Relaxed structures: HfTaCN

In HfTaCN, one Hf atom in 6 (site 2 of 3) was replaced by Zr, Mo or Bi. All runs used one cell of 24 atoms, in which the atoms and the lattice relaxed.

Zr substituting for Hf (site 2 of 3) in HfTaCN (P1), 1 in 6, relaxed in PBEsol:
24
Lattice="0.0002 -6.2036 0.0002 0.0009 3.1016 5.3979 -8.0675 1.5512 -0.0014" pbc="T T T"
C -2.72 -4.652 0.02
C -5.306 -3.102 0.013
C -0.039 -3.096 0.004
C -2.72 -1.551 0.018
C -5.314 0 0.018
C -0.039 -0.006 0.004
Zr -7.171 -3.102 1.337
Ta -1.794 -3.1 1.289
Ta -4.455 -1.551 1.311
Hf -7.175 0 1.328
Ta -1.794 -0.003 1.289
Ta -4.455 1.551 1.311
N -5.274 -3.102 2.693
N -0.055 -3.089 2.683
N -2.73 -1.551 2.689
N -5.291 0 2.686
N -0.055 -0.013 2.683
N -2.729 1.551 2.688
Ta -3.593 -3.101 4.118
Hf -6.262 -1.551 4.076
Hf -0.92 -1.551 4.066
Ta -3.592 0 4.113
Hf -6.262 1.551 4.075
Hf -0.92 1.551 4.059

Mo substituting for Hf (site 2 of 3) in HfTaCN (P1), 1 in 6, relaxed in PBEsol:
24
Lattice="0.0002 -6.1395 0.001 0.0036 3.0689 5.4069 -7.9822 1.5351 -0.0055" pbc="T T T"
C -0.015 -6.101 0.027
C -2.685 -4.603 0.029
C -5.31 -3.07 0.039
C -0.014 -3.108 0.026
C -2.684 -1.538 0.028
C -5.259 0.001 0.017
Mo -7.103 -3.069 1.272
Ta -1.772 -3.078 1.315
Ta -4.428 -1.541 1.324
Hf -7.087 0 1.334
Ta -1.77 0.011 1.317
Ta -4.428 1.544 1.326
N -5.295 -3.07 2.662
N -0.009 -3.112 2.657
N -2.702 -1.533 2.694
N -5.251 -0.001 2.687
N -0.011 0.042 2.657
N -2.694 1.534 2.702
Ta -3.539 -3.075 4.124
Hf -6.184 -1.543 4.065
Hf -0.913 -1.535 4.06
Ta -3.56 -0.001 4.116
Hf -6.184 1.539 4.066
Hf -0.891 1.533 4.075

Bi substituting for Hf (site 2 of 3) in HfTaCN (P1), 1 in 6, relaxed in PBEsol:
24
Lattice="0.0006 -6.246 -0.0017 0.0032 3.1245 5.4432 -8.1855 1.5624 -0.0049" pbc="T T T"
C -2.753 -4.677 0.041
C -2.755 -1.568 0.008
C -5.4 0.001 0.03
Bi -7.255 -3.12 1.285
Ta -1.832 -3.088 1.304
Ta -4.49 -1.559 1.311
Hf -7.314 0.001 1.346
Ta -1.823 -0.036 1.303
Ta -4.486 1.561 1.324
N -2.783 -1.556 2.722
N -5.352 0.001 2.699
N -2.763 1.554 2.696
N -5.173 -3.121 2.767
N -0.178 -3.015 2.755
N -0.174 -0.108 2.754
Hf -0.959 1.561 4.049
Hf -6.335 -1.568 4.082
Hf -0.961 -1.561 4.141
Ta -3.612 -0.004 4.129
Hf -6.342 1.572 4.082
Ta -3.628 -3.112 4.188
C -5.292 0.003 5.401
C -0.074 0.069 5.415
C -0.073 3.058 5.417
